Relaxed structures: Ta2W

Films of Ta2W with (110) faces were cut to different thicknesses. Each has the bulk's composition, and bare surfaces. The in-plane lattice was held at the bulk's, and all atoms relaxed.

Ta2W (P4/mmm), relaxed in PBE (VASP):
{"group": "P4/mmm", "cell": {"a": 3.258, "c": 9.873}, "sites": [["Ta", "1b", 0, 0, 0.5], ["Ta", "1c", 0.5, 0.5, 0], ["Ta", "2g", 0, 0, 0.1751], ["W", "2h", 0.5, 0.5, 0.3344]]}

The (110) surface of Ta2W (P4/mmm), 4.6 Å film, relaxed in PBE (VASP):
12
Lattice="9.8729 0 0 0 4.6077 0 0 0 15.3039" pbc="T T F"
Ta 1.8 2.304 6.545
Ta 8.073 2.304 6.545
W 3.317 0 6.592
W 6.556 0 6.592
Ta 4.936 2.304 6.581
Ta 0 0 6.715
Ta 0 2.304 8.589
Ta 4.936 0 8.723
W 3.317 2.304 8.711
W 6.556 2.304 8.711
Ta 1.8 0 8.758
Ta 8.073 0 8.758

The (110) surface of Ta2W (P4/mmm), 6.9 Å film, relaxed in PBE (VASP):
18
Lattice="9.8729 0 0 0 4.6077 0 0 0 17.6077" pbc="T T F"
Ta 0 0 6.541
Ta 1.75 2.304 6.538
Ta 8.123 2.304 6.538
W 3.309 0 6.57
W 6.564 0 6.57
Ta 4.936 2.304 6.567
Ta 1.7 0 8.804
Ta 4.936 0 8.804
Ta 8.173 0 8.804
Ta 0 2.304 8.804
W 3.294 2.304 8.804
W 6.578 2.304 8.804
W 3.309 0 11.038
W 6.564 0 11.038
Ta 4.936 2.304 11.041
Ta 0 0 11.066
Ta 1.75 2.304 11.07
Ta 8.123 2.304 11.07

The (110) surface of Ta2W (P4/mmm), 9.2 Å film, relaxed in PBE (VASP):
24
Lattice="9.8729 0 0 0 4.6077 0 0 0 19.9116" pbc="T T F"
Ta 0 0 6.6
W 3.309 0 6.59
W 6.563 0 6.59
Ta 1.774 2.304 6.566
Ta 4.936 2.304 6.592
Ta 8.099 2.304 6.566
Ta 1.713 0 8.803
Ta 4.936 0 8.803
Ta 8.16 0 8.803
Ta 0 2.304 8.762
W 3.299 2.304 8.801
W 6.574 2.304 8.801
Ta 0 0 11.15
W 3.299 0 11.11
W 6.574 0 11.11
Ta 1.713 2.304 11.108
Ta 4.936 2.304 11.109
Ta 8.16 2.304 11.108
Ta 1.774 0 13.346
Ta 4.936 0 13.319
Ta 8.099 0 13.346
Ta 0 2.304 13.311
W 3.309 2.304 13.321
W 6.563 2.304 13.321
